Relaxed structures: Ti4SnTe8

One point defect at a time was put into Ti4SnTe8: Ti vacancy (site 2 of 2); N interstitial; C interstitial. The perfect cell has 26 atoms. Its lattice was held, and the atoms relaxed.

A neutral Ti vacancy (site 2 of 2) in Ti4SnTe8 (R-3m), 26-atom cell, spin-polarized, relaxed in r2SCAN:
{"group": "C2/m", "cell": {"a": 13.323, "b": 7.692, "c": 15.892, "beta": 106.23}, "sites": [["Sn", "4i", 0.2362, 0, 0.74], ["Te", "4i", 0.1281, 0.5, 0.3888], ["Te", "4i", 0.1284, 0, 0.8891], ["Te", "4i", 0.1299, 0.5, 0.8891], ["Te", "4i", 0.1359, 0, 0.3927], ["Te", "8j", 0.1201, 0.2491, 0.111], ["Te", "8j", 0.1215, 0.26, 0.6085], ["Ti", "2a", 0, 0, 0], ["Ti", "2b", 0, 0.5, 0], ["Ti", "2d", 0, 0.5, 0.5], ["Ti", "4e", 0.25, 0.25, 0], ["Ti", "4f", 0.25, 0.25, 0.5]]}

A neutral Ti vacancy (site 2 of 2) in Ti4SnTe8 (R-3m), 26-atom cell, spin-polarized, relaxed in PBEsol:
{"group": "C2/m", "cell": {"a": 12.965, "b": 7.485, "c": 15.938, "beta": 105.73}, "sites": [["Sn", "4i", 0.2393, 0, 0.7424], ["Te", "4i", 0.1279, 0, 0.8885], ["Te", "4i", 0.128, 0.5, 0.3886], ["Te", "4i", 0.1296, 0.5, 0.8882], ["Te", "4i", 0.1334, 0, 0.3917], ["Te", "8j", 0.1176, 0.2511, 0.6065], ["Te", "8j", 0.1201, 0.2484, 0.1117], ["Ti", "2a", 0, 0, 0], ["Ti", "2b", 0, 0.5, 0], ["Ti", "2d", 0, 0.5, 0.5], ["Ti", "4e", 0.25, 0.25, 0], ["Ti", "4f", 0.25, 0.25, 0.5]]}

A neutral N interstitial in Ti4SnTe8 (R-3m), 26-atom cell, spin-polarized, relaxed in r2SCAN:
27
Lattice="3.8459 6.6613 0 3.8459 -6.6613 0 0 -4.4409 -15.2585" pbc="T T T"
N 3.917 -9.1 -14.886
Te 2.015 -6.005 -13.947
Te 5.818 -6.005 -13.947
Te 3.917 -2.586 -13.903
Te 3.917 -9.87 -12.075
Sn 3.917 -6.982 -11.686
Te 3.917 -4.137 -9.419
Te 2.011 -0.776 -9.314
Te 5.822 -0.776 -9.314
Te 3.917 2.622 -9.27
Ti 2.074 -5.215 -7.669
Ti 5.759 -5.215 -7.669
Ti 3.917 -1.971 -7.673
Ti 3.917 -8.506 -7.611
Te 3.917 0.292 -6.093
Te 3.917 -6.299 -5.92
Te 1.991 -3.006 -5.947
Te 5.842 -3.006 -5.947
Sn 3.917 2.411 -3.773
Te 3.917 -2.574 -2.136
Te 2.001 0.667 -2.053
Te 5.832 0.667 -2.053
Te 3.917 4.235 -1.594
Ti 2.327 -3.806 -0.311
Ti 5.506 -3.806 -0.311
Ti 3.917 -0.218 -0.253
Ti 3.917 -6.532 -0.029

A neutral N interstitial in Ti4SnTe8 (R-3m), 26-atom cell, spin-polarized, relaxed in PBEsol (doubtful):
27
Lattice="3.7427 6.4825 0 3.7427 -6.4825 0 0 -4.3217 -15.3405" pbc="T T T"
N 3.811 -8.949 -14.894
Te 1.935 -5.811 -13.992
Te 5.688 -5.811 -13.992
Te 3.811 -2.524 -13.961
Te 3.811 -9.595 -12.171
Sn 3.811 -6.742 -11.722
Te 3.811 -4.013 -9.508
Te 1.958 -0.732 -9.386
Te 5.664 -0.732 -9.386
Te 3.811 2.569 -9.345
Ti 3.811 -8.251 -7.66
Ti 2.016 -5.044 -7.719
Ti 5.607 -5.044 -7.719
Ti 3.811 -1.911 -7.746
Te 3.811 0.287 -6.123
Te 1.95 -2.896 -5.974
Te 5.673 -2.896 -5.974
Te 3.811 -6.113 -5.94
Sn 3.811 2.369 -3.878
Te 3.811 -2.498 -2.08
Te 1.929 0.666 -2.088
Te 5.694 0.666 -2.088
Te 3.811 4.078 -1.585
Ti 3.811 -0.309 -0.291
Ti 2.224 -3.765 -0.235
Ti 1.656 2.717 -0.235
Ti 0.069 0.047 -0.108

A neutral C interstitial in Ti4SnTe8 (R-3m), 26-atom cell, spin-polarized, relaxed in r2SCAN:
27
Lattice="3.8459 6.6613 0 3.8459 -6.6613 0 0 -4.4409 -15.2585" pbc="T T T"
Ti 0.131 -4.408 -15.242
Ti 5.602 -1.151 -15.096
Ti 3.377 -4.379 -15.017
Te 5.656 -5.657 -13.732
Te 3.576 -9.019 -13.385
Te 1.66 -5.691 -13.274
Te 3.593 -2.264 -13.334
Sn 4.094 -6.596 -11.5
Te 4.02 -4.368 -9.381
Te 2.118 -1.068 -9.368
Te 4.017 2.274 -9.384
Te 5.914 -1.076 -9.348
Ti 2.093 -5.487 -7.691
Ti 0.18 -2.178 -7.686
Ti 4.031 -2.174 -7.653
Ti 2.102 1.17 -7.686
Te 4.017 -6.609 -6.015
Te 2.115 -3.271 -6.004
Te 5.953 -3.273 -5.981
Te 4.026 0.055 -5.987
Sn 3.958 2.188 -3.688
Te 1.344 1.244 -2.668
Te 3.558 -2.258 -1.476
Te 3.603 4.338 -1.497
Te 5.497 0.951 -1.384
C 1.784 0.963 -0.591
Ti 1.691 2.904 -0.013

A neutral C interstitial in Ti4SnTe8 (R-3m), 26-atom cell, spin-polarized, relaxed in PBEsol:
27
Lattice="3.7427 6.4825 0 3.7427 -6.4825 0 0 -4.3217 -15.3405" pbc="T T T"
Ti 5.428 -1.136 -15.137
Ti 3.27 -4.275 -15
Te 5.543 -5.529 -13.856
Te 3.503 -8.798 -13.445
Te 1.559 -5.544 -13.298
Te 3.484 -2.196 -13.346
Sn 3.98 -6.412 -11.593
Te 3.925 -4.238 -9.445
Te 2.077 -1.037 -9.429
Te 5.769 -1.041 -9.418
Te 3.924 2.221 -9.447
Ti 2.054 -5.332 -7.733
Ti 0.19 -2.112 -7.723
Ti 3.93 -2.112 -7.702
Ti 2.056 1.145 -7.729
Te 3.929 -6.42 -6.025
Te 2.067 -3.183 -6.013
Te 5.799 -3.175 -6.004
Te 3.932 0.051 -6.016
Sn 3.858 2.121 -3.735
Te 1.206 1.278 -2.675
Te 3.454 -2.188 -1.453
Te 3.523 4.216 -1.544
Te 5.291 0.911 -1.371
C 1.801 0.899 -0.67
Ti 5.373 -3.667 -0.042
Ti 0.118 0.025 -0.043
